Monoclinic Cs5RbCl2Br4 from first principles

Cs5RbCl2Br4 was built from Cs3ClBr2 (Immm) by replacing 16.7% of the Cs by Rb in an ordered pattern.

How was it computed?
The geometry is from HSE06 (420 eV cutoff) under symmetry constraints. Values from r2SCAN, the machine-learned potential MACE-MPA-0 and r2SCAN+D3(BJ) follow a separate relaxation.

Computing times, on virtual CPUs of a shared AMD EPYC server
Method | k-points | One run
HSE06 | 4×3×4 | 76 s on 4 CPUs
r2SCAN | 4×3×4 | 1.8 min on 1 CPU
r2SCAN+D3(BJ) | 4×3×4 | 57 s on 1 CPU
HSE12 | 2×2×2 | 77 s on 1 CPU
MACE-MPA-0 | n/a | under 1 s on 1 CPU
One run is the wall time to compute the 12-atom cell from scratch, at fixed geometry with those k-points, plus any analysis of its bands, orbitals and charges, which differs between methods. Semilocal runs correct the energies, forces and stresses of HSE12 for a coarse k-mesh, and a single run's time leaves them out.

The formation energy's elemental references include the Br2 molecule.

Where are the atoms?
The crystal is monoclinic, C2/m (No. 12), with a = 8.828 Å, b = 15.250 Å, c = 8.825 Å, β = 109.9°. Its sites are Cl 4i (0.243, 0, 0.754); Br 8j (0.244, 0.1638, 0.245); Rb 2a (0, 0, 0); Cs 2d (0, 1/2, 1/2), 4h (0, 0.1606, 1/2), 4g (0, 0.3408, 0). Cs has 4 Br at 3.60 to 3.73 and 2 Cl at 3.52 to 3.69 Å; Rb has 4 Br at 3.52 and 2 Cl at 3.53 Å.

What is known of its stability?
At 0 K, HSE06 finds no imaginary vibration at the zone centre.

What does the calculation predict?
Property | HSE06 | r2SCAN | MACE-MPA-0 | r2SCAN+D3(BJ)
Band gap (eV) | 5.50 | 4.97 | n/a | 5.02
Formation energy (eV/atom) | −2.000 | −2.149 | −1.960 | −2.210
Volume per atom (Å³) | 46.56 | 45.83 | 46.47 | 44.75
Bulk modulus (GPa) | n/a | n/a | 12 | n/a
Harmonic-mean electron mass (m_e) | n/a | 0.400 | n/a | 0.395
Shear modulus (GPa) | n/a | n/a | 5 | n/a

In HSE06 the gap is nearly direct in this ordered cell.